Relaxed structures: Ba2TiPbO6

In Ba2TiPbO6, one Ba atom in 6 was replaced by Rb, Sr or Y. All runs used one cell of 30 atoms, in which the atoms and the lattice relaxed.

Rb substituting for Ba in Ba2TiPbO6 (Fm-3m), 1 in 6, spin-polarized, relaxed in PBEsol (VASP):
{"group": "I-4m2", "cell": {"a": 5.84, "c": 24.818}, "sites": [["Ba", "2c", 0, 0.5, 0.25], ["Ba", "4f", 0, 0.5, 0.0834], ["Ba", "4f", 0, 0.5, 0.5845], ["O", "4e", 0, 0, 0.0793], ["O", "4e", 0, 0, 0.2554], ["O", "4e", 0, 0, 0.4137], ["O", "8g", 0.237, 0.237, 0], ["O", "16j", 0.2334, 0.2422, 0.3358], ["Pb", "2b", 0, 0, 0.5], ["Pb", "4e", 0, 0, 0.1677], ["Rb", "2d", 0, 0.5, 0.75], ["Ti", "2a", 0, 0, 0], ["Ti", "4e", 0, 0, 0.332]]}

Sr substituting for Ba in Ba2TiPbO6 (Fm-3m), 1 in 6, relaxed in PBEsol (VASP):
{"group": "I-4m2", "cell": {"a": 5.823, "c": 24.694}, "sites": [["Ba", "2c", 0, 0.5, 0.25], ["Ba", "4f", 0, 0.5, 0.0835], ["Ba", "4f", 0, 0.5, 0.5842], ["O", "4e", 0, 0, 0.0796], ["O", "4e", 0, 0, 0.2538], ["O", "4e", 0, 0, 0.4122], ["O", "8g", 0.2378, 0.2378, 0], ["O", "16j", 0.2358, 0.2404, 0.6682], ["Pb", "2b", 0, 0, 0.5], ["Pb", "4e", 0, 0, 0.1671], ["Sr", "2d", 0, 0.5, 0.75], ["Ti", "2a", 0, 0, 0], ["Ti", "4e", 0, 0, 0.3322]]}

Y substituting for Ba in Ba2TiPbO6 (Fm-3m), 1 in 6, relaxed in PBEsol (VASP) (doubtful: the result may have an error that comes from the set-up or the analysis):
30
Lattice="4.1395 4.1494 -0.0105 4.1189 -4.1288 0.0162 4.1207 0.0502 -12.3977" pbc="T T T"
Ti 8.339 0.058 -12.391
Pb 8.247 -4.035 -12.331
O 6.376 -0.162 -12.125
O 8.829 -1.779 -11.892
Y 6.516 1.865 -10.54
O 8.294 0.463 -10.382
Ba 6.213 -2.045 -10.28
O 7.757 3.747 -10.169
O 6.051 0.344 -8.747
O 8.113 -2.141 -8.417
Ti 4.047 -0.02 -8.294
Pb 8.234 0.016 -8.282
O 8.407 2.234 -8.085
O 10.394 -0.003 -7.999
O 4.321 0.128 -6.33
Ba 6.171 2.084 -6.257
Ba 6.178 -2.081 -6.166
O 8.043 -0.075 -6.134
O 4.051 -2.16 -4.252
O 1.949 0.028 -4.306
Pb 4.113 0.006 -4.164
Ti 8.219 0.042 -4.131
O 6.267 -0.02 -3.988
O 4.138 2.17 -4.045
O 8.384 0.134 -2.246
Ba 6.144 2.137 -2.165
Ba 6.185 -2.044 -2.078
O 4.004 -0.18 -1.925
O 6.034 0.457 -0.158
O 3.73 1.954 -0.011
